Relaxed structures: Pb2GeSn

Hydrostatic pressure was applied to Pb2GeSn. The atoms and the lattice relaxed at each pressure.

Pb2GeSn (P3m1), unstable to distortion according to a learned potential, relaxed in r2SCAN (VASP):
{"group": "P3m1", "cell": {"a": 4.569, "c": 15.523}, "sites": [["Ge", "1b", "1/3", "2/3", 0.4742], ["Ge", "1c", "2/3", "1/3", 0.5112], ["Pb", "1b", "1/3", "2/3", 0.773], ["Pb", "1b", "1/3", "2/3", 0.9656], ["Pb", "1c", "2/3", "1/3", 0.049], ["Pb", "1c", "2/3", "1/3", 0.6892], ["Sn", "1b", "1/3", "2/3", 0.301], ["Sn", "1c", "2/3", "1/3", 0.2368]]}

Pb2GeSn (P3m1), unstable to distortion according to a learned potential, relaxed in PBE (Quantum ESPRESSO):
{"group": "P3m1", "cell": {"a": 4.617, "c": 15.854}, "sites": [["Ge", "1b", "1/3", "2/3", 0.4746], ["Ge", "1c", "2/3", "1/3", 0.5086], ["Pb", "1b", "1/3", "2/3", 0.7731], ["Pb", "1b", "1/3", "2/3", 0.9652], ["Pb", "1c", "2/3", "1/3", 0.0517], ["Pb", "1c", "2/3", "1/3", 0.6856], ["Sn", "1b", "1/3", "2/3", 0.3026], ["Sn", "1c", "2/3", "1/3", 0.2384]]}

Pb2GeSn (P3m1), unstable to distortion according to a learned potential, relaxed in LDA (SIESTA):
{"group": "P3m1", "cell": {"a": 4.518, "c": 15.406}, "sites": [["Ge", "1b", "1/3", "2/3", 0.4753], ["Ge", "1c", "2/3", "1/3", 0.5093], ["Pb", "1b", "1/3", "2/3", 0.7731], ["Pb", "1b", "1/3", "2/3", 0.9652], ["Pb", "1c", "2/3", "1/3", 0.0502], ["Pb", "1c", "2/3", "1/3", 0.6875], ["Sn", "1b", "1/3", "2/3", 0.3019], ["Sn", "1c", "2/3", "1/3", 0.2375]]}

Pb2GeSn (P3m1), at 1 GPa, relaxed in r2SCAN (VASP):
{"group": "P3m1", "cell": {"a": 4.526, "c": 15.425}, "sites": [["Ge", "1b", "1/3", "2/3", 0.4748], ["Ge", "1c", "2/3", "1/3", 0.5108], ["Pb", "1b", "1/3", "2/3", 0.7732], ["Pb", "1b", "1/3", "2/3", 0.9651], ["Pb", "1c", "2/3", "1/3", 0.0494], ["Pb", "1c", "2/3", "1/3", 0.6884], ["Sn", "1b", "1/3", "2/3", 0.3016], ["Sn", "1c", "2/3", "1/3", 0.2368]]}

Pb2GeSn (P3m1), at 1 GPa, relaxed in PBE (Quantum ESPRESSO):
{"group": "P3m1", "cell": {"a": 4.561, "c": 15.762}, "sites": [["Ge", "1b", "1/3", "2/3", 0.4751], ["Ge", "1c", "2/3", "1/3", 0.5079], ["Pb", "1b", "1/3", "2/3", 0.7734], ["Pb", "1b", "1/3", "2/3", 0.9647], ["Pb", "1c", "2/3", "1/3", 0.0526], ["Pb", "1c", "2/3", "1/3", 0.6844], ["Sn", "1b", "1/3", "2/3", 0.3035], ["Sn", "1c", "2/3", "1/3", 0.2385]]}

Pb2GeSn (P3m1), at 1 GPa, relaxed in LDA (SIESTA):
{"group": "P3m1", "cell": {"a": 4.477, "c": 15.321}, "sites": [["Ge", "1b", "1/3", "2/3", 0.4758], ["Ge", "1c", "2/3", "1/3", 0.5086], ["Pb", "1b", "1/3", "2/3", 0.7734], ["Pb", "1b", "1/3", "2/3", 0.9648], ["Pb", "1c", "2/3", "1/3", 0.0508], ["Pb", "1c", "2/3", "1/3", 0.6866], ["Sn", "1b", "1/3", "2/3", 0.3025], ["Sn", "1c", "2/3", "1/3", 0.2376]]}

Pb2GeSn (P3m1), at 2 GPa, relaxed in r2SCAN (VASP):
{"group": "P3m1", "cell": {"a": 4.487, "c": 15.341}, "sites": [["Ge", "1b", "1/3", "2/3", 0.4754], ["Ge", "1c", "2/3", "1/3", 0.5103], ["Pb", "1b", "1/3", "2/3", 0.7734], ["Pb", "1b", "1/3", "2/3", 0.9647], ["Pb", "1c", "2/3", "1/3", 0.0499], ["Pb", "1c", "2/3", "1/3", 0.6875], ["Sn", "1b", "1/3", "2/3", 0.3021], ["Sn", "1c", "2/3", "1/3", 0.2368]]}

Pb2GeSn (P3m1), at 2 GPa, relaxed in PBE (Quantum ESPRESSO):
{"group": "P3m1", "cell": {"a": 4.508, "c": 15.706}, "sites": [["Ge", "1b", "1/3", "2/3", 0.4756], ["Ge", "1c", "2/3", "1/3", 0.507], ["Pb", "1b", "1/3", "2/3", 0.7738], ["Pb", "1b", "1/3", "2/3", 0.964], ["Pb", "1c", "2/3", "1/3", 0.0535], ["Pb", "1c", "2/3", "1/3", 0.6831], ["Sn", "1b", "1/3", "2/3", 0.3044], ["Sn", "1c", "2/3", "1/3", 0.2385]]}

Pb2GeSn (P3m1), at 2 GPa, relaxed in LDA (SIESTA):
{"group": "P3m1", "cell": {"a": 4.439, "c": 15.248}, "sites": [["Ge", "1b", "1/3", "2/3", 0.4764], ["Ge", "1c", "2/3", "1/3", 0.508], ["Pb", "1b", "1/3", "2/3", 0.7734], ["Pb", "1b", "1/3", "2/3", 0.9642], ["Pb", "1c", "2/3", "1/3", 0.0513], ["Pb", "1c", "2/3", "1/3", 0.6856], ["Sn", "1b", "1/3", "2/3", 0.3034], ["Sn", "1c", "2/3", "1/3", 0.2377]]}

Pb2GeSn (P3m1), at 3 GPa, relaxed in r2SCAN (VASP):
{"group": "P3m1", "cell": {"a": 4.452, "c": 15.261}, "sites": [["Ge", "1b", "1/3", "2/3", 0.4757], ["Ge", "1c", "2/3", "1/3", 0.5097], ["Pb", "1b", "1/3", "2/3", 0.7736], ["Pb", "1b", "1/3", "2/3", 0.9643], ["Pb", "1c", "2/3", "1/3", 0.0502], ["Pb", "1c", "2/3", "1/3", 0.687], ["Sn", "1b", "1/3", "2/3", 0.3027], ["Sn", "1c", "2/3", "1/3", 0.2367]]}

Pb2GeSn (P3m1), at 3 GPa, relaxed in PBE (Quantum ESPRESSO):
{"group": "P3m1", "cell": {"a": 4.461, "c": 15.659}, "sites": [["Ge", "1b", "1/3", "2/3", 0.476], ["Ge", "1c", "2/3", "1/3", 0.5064], ["Pb", "1b", "1/3", "2/3", 0.7741], ["Pb", "1b", "1/3", "2/3", 0.9634], ["Pb", "1c", "2/3", "1/3", 0.0544], ["Pb", "1c", "2/3", "1/3", 0.6819], ["Sn", "1b", "1/3", "2/3", 0.3054], ["Sn", "1c", "2/3", "1/3", 0.2385]]}

Pb2GeSn (P3m1), at 3 GPa, relaxed in LDA (SIESTA):
{"group": "P3m1", "cell": {"a": 4.405, "c": 15.182}, "sites": [["Ge", "1b", "1/3", "2/3", 0.477], ["Ge", "1c", "2/3", "1/3", 0.5074], ["Pb", "1b", "1/3", "2/3", 0.7735], ["Pb", "1b", "1/3", "2/3", 0.964], ["Pb", "1c", "2/3", "1/3", 0.0518], ["Pb", "1c", "2/3", "1/3", 0.6847], ["Sn", "1b", "1/3", "2/3", 0.304], ["Sn", "1c", "2/3", "1/3", 0.2377]]}
